Computed properties of V4Mo3Cu (P4/mmm)

V4Mo3Cu was derived from V4Mo3Co (P4/mmm) by replacing Co by Cu.

Method
VASP relaxed the cell in r2SCAN, with PBE PAW potentials (V_sv, Cu, Mo_sv), a 500 eV cutoff, Gaussian smearing of 0.1 eV. A copy was also relaxed with PBEsol (VASP) and the machine-learned potential PET-OMat-S.

Computing times, on virtual CPUs of a shared Intel Xeon server
Method | k-points | One run
r2SCAN (VASP) | 13×13×3 | 4.1 min on 8 CPUs
PBEsol (VASP) | 13×13×3 | 2.2 min on 2 CPUs
TPSS (VASP) | 13×13×3 | 10 min on 6 CPUs
PET-OMat-S | n/a | under 1 s on 1 CPU
One run is the wall time to compute the 8-atom cell from scratch, at fixed geometry with those k-points, plus any analysis of its bands, orbitals and charges, which differs between methods.

Optical values are for the mean permittivity over polarisations, from direct transitions, broadened by 0.1 eV or more, and lack excitons, local fields and phonons. They have a k-mesh of their own (20×20×4), which can leave them a few per cent off. Free electrons have Gaussian fillings of 0.2 eV here, and an assumed damping of 0.1 eV. In tests on known metals, the reflectance of orange or red light was typically 5 points off, but up to 30 in coloured ones such as copper and gold. In tests on known crystals, the index and extinction at 193 nm were typically 0.1 off, and at times 0.6. The density of states is a broadened average over interpolated bands, and can be 20% or more from the value at the Fermi level itself.

Structure
The crystal is tetragonal (P4/mmm). Its primitive cell in fractional coordinates:
a, b, c = 3.078, 3.078, 11.803 Å; α, β, γ = 90°, 90°, 90°
V 0 0 0.1293
V 0 0 0.8707
V 0 0 0.3797
V 0 0 0.6203
Cu 0.5 0.5 0.5
Mo 0.5 0.5 0
Mo 0.5 0.5 0.2593
Mo 0.5 0.5 0.7407

Properties
Property | Method and value
Formation energy (eV/atom) | r2SCAN gives −0.027, PBEsol gives −0.024, PET-OMat-S gives −0.025
Volume per atom (Å³) | r2SCAN gives 13.97, PBEsol gives 13.67, PET-OMat-S gives 14.14
Reflectance at 589 nm (%) | r2SCAN gives 59.5, PBEsol gives 61.1
Refractive index at 589 nm | r2SCAN gives 3.58, PBEsol gives 3.62
Extinction coefficient at 193 nm | r2SCAN gives 2.75, PBEsol gives 2.68
Bulk modulus (GPa) | PET-OMat-S gives 194
Density of states at E_F (states/eV per atom) | r2SCAN gives 0.98, PBEsol gives 1.01

It has no band gap in r2SCAN, and the states at the Fermi level are mainly V d and Mo d.

Stability
At 0 K, PET-OMat-S finds no imaginary vibration in a supercell of 32 atoms.